Orthorhombic Cs2PbZnBr6 from first principles

The starting structure is that of CsInBr3 (P4mm), with In replaced by equal parts of Zn and Pb in one ordered arrangement.

The geometry is from LDA (our DFT code, 420 eV cutoff) under symmetry constraints. Single-point runs followed with the hybrid HSE06@PBE (GPAW).

Computing times, on virtual CPUs of a shared Intel Xeon (Granite Rapids) server
Method | k-points | One run
LDA (our DFT code) | 5×3×5 | 2.9 min on 1 CPU
r2SCAN (our DFT code) | 5×3×5 | 2.1 min on 2 CPUs
HSE06@PBE (GPAW) | 3×2×3 | not given
One run is the wall time to compute the 10-atom cell from scratch, at fixed geometry with those k-points, plus any analysis of its bands, orbitals and charges, which differs between methods.

A machine-learned potential finds that this structure, once disturbed, distorts and gains at least 30 meV per atom. Spin-orbit coupling is left out of the properties listed below, though the crystal holds Pb. The formation energy's elemental references include the Br2 molecule. In LDA, the conduction edge lies off the points of symmetry and was only roughly located, which at times puts the electron mass 10% or more off.

The crystal is orthorhombic (Pmm2). Its primitive cell in JSON:
{"lattice_angstrom": [[5.6677, 0.0, 0.0], [0.0, 10.0651, 0.0], [0.0, 0.0, 5.8976]], "species": ["Zn", "Br", "Br", "Br", "Br", "Br", "Br", "Cs", "Cs", "Pb"], "fractional": [[0.0, 0.0, 0.4188], [0.5, 0.0, 0.4589], [0.0, 0.0, 0.0254], [0.0, 0.2169, 0.5792], [0.5, 0.5, 0.4373], [0.0, 0.5, 0.9731], [0.0, 0.7831, 0.5792], [0.5, 0.2301, 0.9696], [0.5, 0.7699, 0.9696], [0.0, 0.5, 0.4654]]}

Method | Band gap (eV) | Formation energy (eV/atom) | Volume per atom (Å³) | Harmonic-mean electron mass (m_e)
LDA | 1.79 | −1.500 | 33.64 | 0.259
HSE06@PBE | 2.43 | n/a | n/a | n/a

In LDA the gap is indirect; the valence edge is mainly Br p and Pb s; the conduction edge is mainly Pb p. The machine-learned potential PET-OMat-S disagrees on the volume per atom, giving 39.00 Å³. Local-orbital BLYP+D3 in the program SIESTA disagrees on the volume per atom, giving 38.43 Å³.

At 0 K, LDA finds it unstable, with imaginary vibration at the zone centre (down to 117i cm⁻¹).